Relaxed structures: Ge3SSeTe

Films of Ge3SSeTe with (11-20) faces were cut to different thicknesses. Each has the bulk's composition, and bare surfaces. Indices refer to the conventional cell of the ordered crystal (P3m1). The in-plane lattice was held at the bulk's, and all atoms relaxed.

The (11-20) surface of Ge3SSeTe (P3m1), 4.0 Å film, relaxed in PBEsol:
12
Lattice="9.9037 0 0 0 6.8541 0 0 0 14.9788" pbc="T T F"
Te 8.387 5.682 6.348
Ge 0.024 3.371 6.608
Ge 3.178 5.892 6.625
Se 4.936 3.361 6.654
Ge 6.495 1.275 6.82
S 1.74 0.982 7.011
S 1.74 4.409 7.968
Ge 6.495 4.702 8.158
Se 4.936 6.788 8.325
Ge 3.178 2.465 8.354
Ge 0.024 6.798 8.37
Te 8.387 2.254 8.631

The (11-20) surface of Ge3SSeTe (P3m1), 5.9 Å film, relaxed in PBEsol:
18
Lattice="9.9037 0 0 0 6.8541 0 0 0 16.9575" pbc="T T F"
Te 8.401 5.62 6.411
Ge 6.278 1.335 6.607
Se 5.017 3.309 6.626
S 1.829 0.924 6.738
Ge 0.093 3.629 6.655
Ge 3.05 5.926 6.692
Ge 3.263 2.226 8.479
Te 8.317 2.199 8.479
S 1.69 4.546 8.479
Ge 6.613 4.522 8.479
Ge 0.166 6.768 8.479
Se 4.895 6.794 8.479
S 1.829 0.924 10.219
Se 5.017 3.309 10.331
Ge 0.093 3.629 10.302
Ge 3.05 5.926 10.265
Ge 6.278 1.335 10.35
Te 8.401 5.62 10.546

The (11-20) surface of Ge3SSeTe (P3m1), 7.9 Å film, relaxed in PBEsol:
24
Lattice="9.9037 0 0 0 6.8541 0 0 0 18.9363" pbc="T T F"
Te 8.389 5.666 6.277
Se 4.888 3.329 6.526
Ge 6.349 1.252 6.672
Ge 0.143 3.505 6.657
Ge 3.141 5.872 6.737
S 1.809 1.016 6.758
Ge 6.496 4.641 8.092
Ge 0.091 6.836 8.21
Ge 3.211 2.373 8.26
S 1.735 4.47 8.256
Te 8.306 2.212 8.435
Se 4.961 6.806 8.401
Se 4.961 3.379 10.536
Te 8.306 5.639 10.502
S 1.735 1.043 10.68
Ge 0.091 3.409 10.727
Ge 3.211 5.8 10.676
Ge 6.496 1.214 10.844
Ge 3.141 2.445 12.199
S 1.809 4.444 12.178
Ge 0.143 0.078 12.28
Ge 6.349 4.679 12.264
Se 4.888 6.756 12.411
Te 8.389 2.239 12.66

The (11-20) surface of Ge3SSeTe (P3m1), 9.9 Å film, relaxed in PBEsol:
30
Lattice="9.9037 0 0 0 6.8541 0 0 0 20.9151" pbc="T T F"
Te 8.413 5.657 6.358
Ge 6.258 1.275 6.628
Se 4.918 3.29 6.626
Ge 0.173 3.614 6.631
Ge 3.084 5.898 6.736
S 1.829 0.99 6.801
Ge 6.55 4.575 8.296
Te 8.331 2.217 8.375
Ge 3.229 2.296 8.443
S 1.722 4.524 8.384
Ge 0.16 6.801 8.359
Se 4.899 6.787 8.455
S 1.814 0.917 10.458
Ge 6.382 1.337 10.458
Se 5.068 3.369 10.458
Ge 0 3.538 10.458
Te 8.309 5.626 10.458
Ge 3.094 5.883 10.458
Te 8.331 2.217 12.54
Ge 3.229 2.296 12.472
S 1.722 4.524 12.531
Se 4.899 6.787 12.461
Ge 6.55 4.575 12.619
Ge 0.16 6.801 12.556
S 1.829 0.99 14.114
Ge 3.084 5.898 14.179
Ge 6.258 1.275 14.287
Se 4.918 3.29 14.289
Ge 0.173 3.614 14.284
Te 8.413 5.657 14.557
